Relaxed structures: Pb2ZrTiO6

One point defect at a time was put into Pb2ZrTiO6: O vacancy (next to 1 Ti); Pb vacancy (site 1 of 2). The perfect cell has 30 atoms. Its lattice was held, and the atoms relaxed.

Pb2ZrTiO6 (P4mm), relaxed in LDA (VASP):
{"group": "P4mm", "cell": {"a": 3.967, "c": 8.29}, "sites": [["O", "1b", 0.5, 0.5, 0.5019], ["O", "1b", 0.5, 0.5, 0.9748], ["O", "2c", 0, 0.5, 0.2681], ["O", "2c", 0, 0.5, 0.7436], ["Pb", "1a", 0, 0, 0.4565], ["Pb", "1a", 0, 0, 0.9241], ["Ti", "1b", 0.5, 0.5, 0.7162], ["Zr", "1b", 0.5, 0.5, 0.2129]]}

A neutral O vacancy (next to 1 Ti) in Pb2ZrTiO6 (P4mm), 30-atom cell, spin-polarized, relaxed in LDA (VASP):
{"group": "Cmm2", "cell": {"a": 5.61, "b": 16.83, "c": 8.29}, "sites": [["O", "2b", 0, 0.5, 0.9705], ["O", "4c", 0.25, 0.25, 0.2669], ["O", "4c", 0.25, 0.25, 0.7417], ["O", "4e", 0, 0.1633, 0.5], ["O", "4e", 0, 0.1665, 0.9743], ["O", "8f", 0.2458, 0.4169, 0.2652], ["O", "8f", 0.2476, 0.4179, 0.7405], ["Pb", "2a", 0, 0, 0.474], ["Pb", "2a", 0, 0, 0.9246], ["Pb", "4e", 0, 0.3276, 0.924], ["Pb", "4e", 0, 0.3335, 0.4571], ["Ti", "2b", 0, 0.5, 0.7377], ["Ti", "4e", 0, 0.1658, 0.7155], ["Zr", "2b", 0, 0.5, 0.2082], ["Zr", "4e", 0, 0.1654, 0.2152]]}

A neutral Pb vacancy (site 1 of 2) in Pb2ZrTiO6 (P4mm), 30-atom cell, relaxed in LDA (VASP):
{"group": "Cmm2", "cell": {"a": 5.61, "b": 16.83, "c": 8.29}, "sites": [["O", "2b", 0, 0.5, 0.5095], ["O", "2b", 0, 0.5, 0.9706], ["O", "4c", 0.25, 0.25, 0.275], ["O", "4c", 0.25, 0.25, 0.7399], ["O", "4e", 0, 0.1611, 0.5023], ["O", "4e", 0, 0.1779, 0.9756], ["O", "8f", 0.2387, 0.4125, 0.7414], ["O", "8f", 0.2485, 0.4168, 0.2689], ["Pb", "2a", 0, 0, 0.4515], ["Pb", "4e", 0, 0.3264, 0.9091], ["Pb", "4e", 0, 0.3371, 0.4614], ["Ti", "2b", 0, 0.5, 0.7334], ["Ti", "4e", 0, 0.1571, 0.7195], ["Zr", "2b", 0, 0.5, 0.204], ["Zr", "4e", 0, 0.1669, 0.2147]]}
